Relaxed structures: Mg2CdPd3Zn2

In Mg2CdPd3Zn2, every Pd atom was replaced by Ni, Pt or Au. Each began in the structure of Mg2CdPd3Zn2, and the atoms and the lattice relaxed within its symmetry.

Mg2CdPd3Zn2 (Immm), relaxed in r2SCAN (our DFT code):
{"group": "Immm", "cell": {"a": 3.67, "b": 4.106, "c": 16.585}, "sites": [["Cd", "2a", 0, 0, 0], ["Mg", "4j", 0, 0.5, 0.1248], ["Pd", "2c", 0, 0, 0.5], ["Pd", "4j", 0, 0.5, 0.3645], ["Zn", "4i", 0, 0, 0.2495]]}

Mg2CdPd3Zn2 (Immm), relaxed in PBEsol (our DFT code):
{"group": "Immm", "cell": {"a": 3.694, "b": 4.057, "c": 16.383}, "sites": [["Cd", "2a", 0, 0, 0], ["Mg", "4j", 0, 0.5, 0.1247], ["Pd", "2c", 0, 0, 0.5], ["Pd", "4j", 0, 0.5, 0.3651], ["Zn", "4i", 0, 0, 0.2498]]}

Mg2CdPd3Zn2 (Immm), relaxed in vdW-DF3-opt1 (Quantum ESPRESSO):
{"group": "Immm", "cell": {"a": 3.699, "b": 4.063, "c": 16.423}, "sites": [["Cd", "2a", 0, 0, 0], ["Mg", "4j", 0, 0.5, 0.1247], ["Pd", "2c", 0, 0, 0.5], ["Pd", "4j", 0, 0.5, 0.3647], ["Zn", "4i", 0, 0, 0.25]]}

Mg2CdPd3Zn2 (Immm), relaxed in r2SCAN+rVV10 (our DFT code):
{"group": "Immm", "cell": {"a": 3.658, "b": 4.084, "c": 16.498}, "sites": [["Cd", "2a", 0, 0, 0], ["Mg", "4j", 0, 0.5, 0.1249], ["Pd", "2c", 0, 0, 0.5], ["Pd", "4j", 0, 0.5, 0.3649], ["Zn", "4i", 0, 0, 0.2496]]}

Mg2CdNi3Zn2 (Immm), relaxed in PBEsol (our DFT code):
{"group": "Immm", "cell": {"a": 3.494, "b": 3.966, "c": 15.832}, "sites": [["Cd", "2a", 0, 0, 0], ["Mg", "4j", 0, 0.5, 0.1235], ["Ni", "2c", 0, 0, 0.5], ["Ni", "4j", 0, 0.5, 0.368], ["Zn", "4i", 0, 0, 0.2469]]}

Mg2CdNi3Zn2 (Immm), relaxed in r2SCAN+rVV10 (our DFT code):
{"group": "Immm", "cell": {"a": 3.381, "b": 4.03, "c": 16.115}, "sites": [["Cd", "2a", 0, 0, 0], ["Mg", "4j", 0, 0.5, 0.1233], ["Ni", "2c", 0, 0, 0.5], ["Ni", "4j", 0, 0.5, 0.3682], ["Zn", "4i", 0, 0, 0.2456]]}

Mg2CdNi3Zn2 (Immm), relaxed in HSE06 (our DFT code):
{"group": "Immm", "cell": {"a": 3.42, "b": 4.057, "c": 16.317}, "sites": [["Cd", "2a", 0, 0, 0], ["Mg", "4j", 0, 0.5, 0.1221], ["Ni", "2c", 0, 0, 0.5], ["Ni", "4j", 0, 0.5, 0.3688], ["Zn", "4i", 0, 0, 0.2451]]}

Mg2CdPt3Zn2 (Immm), relaxed in PBEsol (our DFT code):
{"group": "Immm", "cell": {"a": 3.784, "b": 4.052, "c": 15.998}, "sites": [["Cd", "2a", 0, 0, 0], ["Mg", "4j", 0, 0.5, 0.1249], ["Pt", "2c", 0, 0, 0.5], ["Pt", "4j", 0, 0.5, 0.3637], ["Zn", "4i", 0, 0, 0.251]]}

Mg2CdPt3Zn2 (Immm), relaxed in r2SCAN+rVV10 (our DFT code):
{"group": "Immm", "cell": {"a": 3.764, "b": 4.062, "c": 16.076}, "sites": [["Cd", "2a", 0, 0, 0], ["Mg", "4j", 0, 0.5, 0.1247], ["Pt", "2c", 0, 0, 0.5], ["Pt", "4j", 0, 0.5, 0.3631], ["Zn", "4i", 0, 0, 0.251]]}

Mg2CdPt3Zn2 (Immm), relaxed in HSE06 (our DFT code):
{"group": "Immm", "cell": {"a": 3.733, "b": 4.112, "c": 16.393}, "sites": [["Cd", "2a", 0, 0, 0], ["Mg", "4j", 0, 0.5, 0.1234], ["Pt", "2c", 0, 0, 0.5], ["Pt", "4j", 0, 0.5, 0.3637], ["Zn", "4i", 0, 0, 0.2507]]}

Mg2CdAu3Zn2 (Immm), relaxed in PBEsol (our DFT code):
{"group": "Immm", "cell": {"a": 3.73, "b": 4.214, "c": 17.179}, "sites": [["Au", "2c", 0, 0, 0.5], ["Au", "4j", 0, 0.5, 0.3574], ["Cd", "2a", 0, 0, 0], ["Mg", "4j", 0, 0.5, 0.1232], ["Zn", "4i", 0, 0, 0.2509]]}

Mg2CdAu3Zn2 (Immm), relaxed in vdW-DF3-opt1 (Quantum ESPRESSO):
{"group": "Immm", "cell": {"a": 3.719, "b": 4.235, "c": 17.324}, "sites": [["Au", "2c", 0, 0, 0.5], ["Au", "4j", 0, 0.5, 0.3566], ["Cd", "2a", 0, 0, 0], ["Mg", "4j", 0, 0.5, 0.1229], ["Zn", "4i", 0, 0, 0.2517]]}

Mg2CdAu3Zn2 (Immm), relaxed in r2SCAN+rVV10 (our DFT code):
{"group": "Immm", "cell": {"a": 3.707, "b": 4.23, "c": 17.303}, "sites": [["Au", "2c", 0, 0, 0.5], ["Au", "4j", 0, 0.5, 0.3564], ["Cd", "2a", 0, 0, 0], ["Mg", "4j", 0, 0.5, 0.1231], ["Zn", "4i", 0, 0, 0.2513]]}

Mg2CdAu3Zn2 (Immm), relaxed in HSE06 (our DFT code):
{"group": "Immm", "cell": {"a": 3.712, "b": 4.298, "c": 17.555}, "sites": [["Au", "2c", 0, 0, 0.5], ["Au", "4j", 0, 0.5, 0.3567], ["Cd", "2a", 0, 0, 0], ["Mg", "4j", 0, 0.5, 0.1218], ["Zn", "4i", 0, 0, 0.2517]]}

Mg2CdNi3Zn2 (Immm), held on the lattice of Mg2CdPd3Zn2, relaxed in r2SCAN (our DFT code):
{"group": "Immm", "cell": {"a": 3.671, "b": 4.105, "c": 16.585}, "sites": [["Cd", "2a", 0, 0, 0], ["Mg", "4j", 0, 0.5, 0.1232], ["Ni", "2c", 0, 0, 0.5], ["Ni", "4j", 0, 0.5, 0.3654], ["Zn", "4i", 0, 0, 0.2461]]}

Mg2CdNi3Zn2 (Immm), held on the lattice of Mg2CdPd3Zn2, relaxed in PBEsol (our DFT code):
{"group": "Immm", "cell": {"a": 3.695, "b": 4.057, "c": 16.382}, "sites": [["Cd", "2a", 0, 0, 0], ["Mg", "4j", 0, 0.5, 0.1231], ["Ni", "2c", 0, 0, 0.5], ["Ni", "4j", 0, 0.5, 0.3659], ["Zn", "4i", 0, 0, 0.2469]]}

Mg2CdNi3Zn2 (Immm), held on the lattice of Mg2CdPd3Zn2, relaxed in r2SCAN+rVV10 (our DFT code):
{"group": "Immm", "cell": {"a": 3.657, "b": 4.085, "c": 16.5}, "sites": [["Cd", "2a", 0, 0, 0], ["Mg", "4j", 0, 0.5, 0.1232], ["Ni", "2c", 0, 0, 0.5], ["Ni", "4j", 0, 0.5, 0.3659], ["Zn", "4i", 0, 0, 0.2463]]}

Mg2CdNi3Zn2 (Immm), held on the lattice of Mg2CdPd3Zn2, relaxed in HSE06 (our DFT code):
{"group": "Immm", "cell": {"a": 3.651, "b": 4.14, "c": 16.827}, "sites": [["Cd", "2a", 0, 0, 0], ["Mg", "4j", 0, 0.5, 0.1219], ["Ni", "2c", 0, 0, 0.5], ["Ni", "4j", 0, 0.5, 0.3666], ["Zn", "4i", 0, 0, 0.2451]]}
